Trigonal In5AsSb4 from first principles

The starting structure is that of InSb (Fm-3m), with 1/5 of the Sb replaced by As in one ordered arrangement.

The geometry is from PBEsol (our DFT code, 420 eV cutoff) under symmetry constraints. Values from the machine-learned potential PET-OMAD-S follow a separate relaxation.

Computing times, on virtual CPUs of a shared AMD EPYC server
Method | k-points | One run
PBEsol (our DFT code) | 8×8×8 | 89 s on 1 CPU
r2SCAN (VASP) | 8×8×8 | not given
HSE06 (our DFT code) | 8×8×8 | 59 s on 16 CPUs
HSE12s (our DFT code) | 8×8×8 | 2.1 min on 16 CPUs
PET-OMAD-S | n/a | under 1 s on 1 CPU
One run is the wall time to compute the 10-atom cell from scratch, at fixed geometry with those k-points, plus any analysis of its bands, orbitals and charges, which differs between methods.

PBEsol: This metal's shear constants change too much with the k-mesh or smearing to give. The density of states is a broadened average over interpolated bands, and can be 20% or more from the value at the Fermi level itself.

The crystal is trigonal (R-3m). Its primitive cell in POSCAR format:
In5AsSb4
1.0
2.0899 3.6199 0
-2.0899 3.6199 0
0 -2.4132 17.4926
As In Sb
1 5 4
Direct
0 0 0
0.6957 0.6957 0.087
0.3043 0.3043 0.913
0.902 0.902 0.706
0.5 0.5 0.5
0.098 0.098 0.294
0.602 0.602 0.8061
0.2008 0.2008 0.6025
0.7992 0.7992 0.3975
0.398 0.398 0.1939

Formation energy (eV/atom): PBEsol gives −0.006, PET-OMAD-S gives −0.005
Volume per atom (Å³): PBEsol gives 26.47, PET-OMAD-S gives 26.42
Bulk modulus (GPa): PBEsol gives 59, PET-OMAD-S gives 54
Density of states at E_F (states/eV per atom): PBEsol gives 0.59
Highest phonon at Γ (cm⁻¹): PBEsol gives 122, PET-OMAD-S gives 117

It has no band gap in PBEsol. It has none in HSE06 or HSE12s either.

At 0 K, PBEsol finds no imaginary vibration at the zone centre, though PET-OMAD-S finds a vibration that is very soft or unstable.